Computed properties of BaSr2Hg4 (Immm)

BaSr2Hg4 was modelled from BaSr2Ag4 (Immm) by replacing Ag by Hg.

The geometry is from r2SCAN (our DFT code, 500 eV cutoff) under symmetry constraints. Values from the hybrid HSE06 (our DFT code), PBEsol (our DFT code) and the machine-learned potential PET-OMat-S follow a separate relaxation.

Computing times, on virtual CPUs of a shared AMD EPYC server
Method | k-points | One run
r2SCAN (our DFT code) | 9×9×9 | 1.8 min on 2 CPUs
r2SCAN (VASP) | 9×9×9 | not given
PBEsol (our DFT code) | 9×9×9 | 1.9 min on 1 CPU
r2SCAN+SOC (our DFT code) | 9×9×9 | 2.9 min on 6 CPUs
TM (VASP) | 9×9×9 | not given
HSE06 (our DFT code) | 7×7×7 | 48 s on 12 CPUs
HISS (our DFT code) | 7×7×7 | 1.9 min on 12 CPUs
PET-OMat-S | n/a | under 1 s on 1 CPU
One run is the wall time to compute the 7-atom cell from scratch, at fixed geometry with those k-points, plus any analysis of its bands, orbitals and charges, which differs between methods.

HSE06 tends to make a metal's bands too wide and its moments too large, so a GGA is often nearer to measurement. The density of states is a broadened average over interpolated bands, and can be 20% or more from the value at the Fermi level itself.

Property | Method and value
Formation energy (eV/atom) | r2SCAN gives −0.568, HSE06 gives −0.536, PBEsol gives −0.558, PET-OMat-S gives −0.507
Volume per atom (Å³) | r2SCAN gives 33.05, HSE06 gives 33.91, PBEsol gives 31.60, PET-OMat-S gives 34.64
Bulk modulus (GPa) | PET-OMat-S gives 24
Density of states at E_F (states/eV per atom) | r2SCAN gives 0.76, HSE06 gives 0.69, PBEsol gives 0.76
Highest phonon at Γ (cm⁻¹) | PBEsol gives 117, PET-OMat-S gives 101

It has no band gap in r2SCAN. It has none in HSE06 or HISS either.

At 0 K, PBEsol finds no imaginary vibration at the zone centre.

data_BaSr2Hg4
_symmetry_space_group_name_H-M 'Immm'
_symmetry_Int_Tables_number 71
_cell_length_a 4.312
_cell_length_b 5.032
_cell_length_c 21.324
_cell_angle_alpha 90
_cell_angle_beta 90
_cell_angle_gamma 90
loop_
_atom_site_label
_atom_site_fract_x
_atom_site_fract_y
_atom_site_fract_z
Sr1 0 0.5 0.1871
Hg1 0 0 0.4316
Hg2 0.5 0 0.1493
Ba1 0 0 0